Relaxed structures: TiMo3Se2Te6

A uniaxial stress strained TiMo3Se2Te6 along [1-100]. Positive strain is tensile. The atoms and the rest of the lattice relaxed, so that the only stress is the imposed one.

TiMo3Se2Te6 (P3m1), -2% uniaxial strain along [1-100], relaxed in r2SCAN+rVV10:
{"group": "Cm", "cell": {"a": 5.989, "b": 3.548, "c": 27.758, "beta": 90.05}, "sites": [["Mo", "2a", 0.1664, 0.5, 0.6262], ["Mo", "2a", 0.1674, 0.5, 0.1241], ["Mo", "2a", 0.3351, 0, 0.8837], ["Se", "2a", 0.1676, 0.5, 0.31], ["Se", "2a", 0.1704, 0.5, 0.9404], ["Te", "2a", 0.1671, 0.5, 0.4329], ["Te", "2a", 0.1699, 0.5, 0.818], ["Te", "2a", 0.3308, 0, 0.5609], ["Te", "2a", 0.3313, 0, 0.6912], ["Te", "2a", 0.3317, 0, 0.059], ["Te", "2a", 0.3323, 0, 0.1893], ["Ti", "2a", 0.3299, 0, 0.3643]]}

TiMo3Se2Te6 (P3m1), -2% uniaxial strain along [1-100], relaxed in rVV10:
{"group": "Cm", "cell": {"a": 6.079, "b": 3.603, "c": 27.829, "beta": 90.04}, "sites": [["Mo", "2a", 0.1658, 0.5, 0.6262], ["Mo", "2a", 0.1668, 0.5, 0.1242], ["Mo", "2a", 0.3337, 0, 0.8839], ["Se", "2a", 0.169, 0.5, 0.9414], ["Se", "2a", 0.1706, 0.5, 0.3091], ["Te", "2a", 0.1687, 0.5, 0.8171], ["Te", "2a", 0.1704, 0.5, 0.4336], ["Te", "2a", 0.3301, 0, 0.5599], ["Te", "2a", 0.3304, 0, 0.6922], ["Te", "2a", 0.3311, 0, 0.0582], ["Te", "2a", 0.3315, 0, 0.1904], ["Ti", "2a", 0.3319, 0, 0.3639]]}

TiMo3Se2Te6 (P3m1), -1% uniaxial strain along [1-100], relaxed in r2SCAN+rVV10:
{"group": "Cm", "cell": {"a": 6.05, "b": 3.538, "c": 27.704, "beta": 90.03}, "sites": [["Mo", "2a", 0.1664, 0.5, 0.6262], ["Mo", "2a", 0.1668, 0.5, 0.124], ["Mo", "2a", 0.3343, 0, 0.8837], ["Se", "2a", 0.1673, 0.5, 0.3101], ["Se", "2a", 0.1686, 0.5, 0.9404], ["Te", "2a", 0.167, 0.5, 0.4329], ["Te", "2a", 0.1684, 0.5, 0.818], ["Te", "2a", 0.332, 0, 0.561], ["Te", "2a", 0.3322, 0, 0.6912], ["Te", "2a", 0.3324, 0, 0.059], ["Te", "2a", 0.3326, 0, 0.1892], ["Ti", "2a", 0.332, 0, 0.3643]]}

TiMo3Se2Te6 (P3m1), -1% uniaxial strain along [1-100], relaxed in rVV10:
{"group": "Cm", "cell": {"a": 6.141, "b": 3.592, "c": 27.768, "beta": 90.02}, "sites": [["Mo", "2a", 0.166, 0.5, 0.6261], ["Mo", "2a", 0.1672, 0.5, 0.1242], ["Mo", "2a", 0.3333, 0, 0.8839], ["Se", "2a", 0.1676, 0.5, 0.9414], ["Se", "2a", 0.1687, 0.5, 0.3092], ["Te", "2a", 0.1674, 0.5, 0.8171], ["Te", "2a", 0.1683, 0.5, 0.4336], ["Te", "2a", 0.3315, 0, 0.5599], ["Te", "2a", 0.3317, 0, 0.6921], ["Te", "2a", 0.3327, 0, 0.0582], ["Te", "2a", 0.333, 0, 0.1904], ["Ti", "2a", 0.3328, 0, 0.3639]]}

TiMo3Se2Te6 (P3m1), +1% uniaxial strain along [1-100], relaxed in r2SCAN+rVV10:
{"group": "Cm", "cell": {"a": 6.173, "b": 3.519, "c": 27.597, "beta": 90.02}, "sites": [["Mo", "2a", 0.1671, 0.5, 0.8837], ["Mo", "2a", 0.3329, 0, 0.6262], ["Mo", "2a", 0.3337, 0, 0.124], ["Se", "2a", 0.3344, 0, 0.3101], ["Se", "2a", 0.3347, 0, 0.9403], ["Te", "2a", 0.1652, 0.5, 0.5611], ["Te", "2a", 0.1654, 0.5, 0.6912], ["Te", "2a", 0.166, 0.5, 0.0591], ["Te", "2a", 0.1662, 0.5, 0.189], ["Te", "2a", 0.334, 0, 0.4329], ["Te", "2a", 0.3345, 0, 0.8181], ["Ti", "2a", 0.166, 0.5, 0.3643]]}

TiMo3Se2Te6 (P3m1), +1% uniaxial strain along [1-100], relaxed in rVV10:
{"group": "Cm", "cell": {"a": 6.265, "b": 3.572, "c": 27.651, "beta": 90.03}, "sites": [["Mo", "2a", 0.1674, 0.5, 0.8839], ["Mo", "2a", 0.3328, 0, 0.6261], ["Mo", "2a", 0.3334, 0, 0.1242], ["Se", "2a", 0.3347, 0, 0.3094], ["Se", "2a", 0.335, 0, 0.9413], ["Te", "2a", 0.1651, 0.5, 0.5599], ["Te", "2a", 0.1653, 0.5, 0.692], ["Te", "2a", 0.1656, 0.5, 0.0583], ["Te", "2a", 0.1659, 0.5, 0.1903], ["Te", "2a", 0.3342, 0, 0.4336], ["Te", "2a", 0.3348, 0, 0.8172], ["Ti", "2a", 0.1659, 0.5, 0.364]]}

TiMo3Se2Te6 (P3m1), +2% uniaxial strain along [1-100], relaxed in r2SCAN+rVV10:
{"group": "Cm", "cell": {"a": 6.234, "b": 3.511, "c": 27.543, "beta": 90.04}, "sites": [["Mo", "2a", 0.1676, 0.5, 0.8837], ["Mo", "2a", 0.3323, 0, 0.6263], ["Mo", "2a", 0.3339, 0, 0.1239], ["Se", "2a", 0.3356, 0, 0.3102], ["Se", "2a", 0.3359, 0, 0.9403], ["Te", "2a", 0.1637, 0.5, 0.5611], ["Te", "2a", 0.1641, 0.5, 0.6911], ["Te", "2a", 0.1653, 0.5, 0.0591], ["Te", "2a", 0.1657, 0.5, 0.189], ["Te", "2a", 0.3347, 0, 0.4329], ["Te", "2a", 0.3356, 0, 0.8181], ["Ti", "2a", 0.1655, 0.5, 0.3643]]}

TiMo3Se2Te6 (P3m1), +2% uniaxial strain along [1-100], relaxed in rVV10:
{"group": "Cm", "cell": {"a": 6.327, "b": 3.562, "c": 27.59, "beta": 90.05}, "sites": [["Mo", "2a", 0.168, 0.5, 0.8838], ["Mo", "2a", 0.3324, 0, 0.626], ["Mo", "2a", 0.3334, 0, 0.1242], ["Se", "2a", 0.336, 0, 0.3095], ["Se", "2a", 0.3364, 0, 0.9413], ["Te", "2a", 0.1636, 0.5, 0.5599], ["Te", "2a", 0.1641, 0.5, 0.6919], ["Te", "2a", 0.1646, 0.5, 0.0584], ["Te", "2a", 0.1651, 0.5, 0.1903], ["Te", "2a", 0.3349, 0, 0.4337], ["Te", "2a", 0.336, 0, 0.8171], ["Ti", "2a", 0.1654, 0.5, 0.364]]}

TiMo3Se2Te6 (P3m1), +2% uniaxial strain along [1-100], other dimensions held, relaxed in r2SCAN+rVV10:
{"group": "Cm", "cell": {"a": 6.234, "b": 3.528, "c": 27.65, "beta": 90.0}, "sites": [["Mo", "2a", 0.1674, 0.5, 0.8837], ["Mo", "2a", 0.3326, 0, 0.6262], ["Mo", "2a", 0.3333, 0, 0.1239], ["Se", "2a", 0.3352, 0, 0.94], ["Se", "2a", 0.3357, 0, 0.3105], ["Te", "2a", 0.1646, 0.5, 0.5615], ["Te", "2a", 0.1646, 0.5, 0.6908], ["Te", "2a", 0.1652, 0.5, 0.0594], ["Te", "2a", 0.1653, 0.5, 0.1886], ["Te", "2a", 0.3345, 0, 0.4326], ["Te", "2a", 0.3353, 0, 0.8185], ["Ti", "2a", 0.1662, 0.5, 0.3643]]}

TiMo3Se2Te6 (P3m1), +2% uniaxial strain along [1-100], other dimensions held, relaxed in rVV10:
{"group": "Cm", "cell": {"a": 6.327, "b": 3.581, "c": 27.708, "beta": 90.0}, "sites": [["Mo", "2a", 0.1673, 0.5, 0.8838], ["Mo", "2a", 0.3328, 0, 0.6261], ["Mo", "2a", 0.3333, 0, 0.1242], ["Se", "2a", 0.3352, 0, 0.941], ["Se", "2a", 0.3358, 0, 0.3098], ["Te", "2a", 0.1647, 0.5, 0.6916], ["Te", "2a", 0.1647, 0.5, 0.5603], ["Te", "2a", 0.1651, 0.5, 0.0587], ["Te", "2a", 0.1651, 0.5, 0.1899], ["Te", "2a", 0.3346, 0, 0.4333], ["Te", "2a", 0.3353, 0, 0.8175], ["Ti", "2a", 0.1661, 0.5, 0.3639]]}
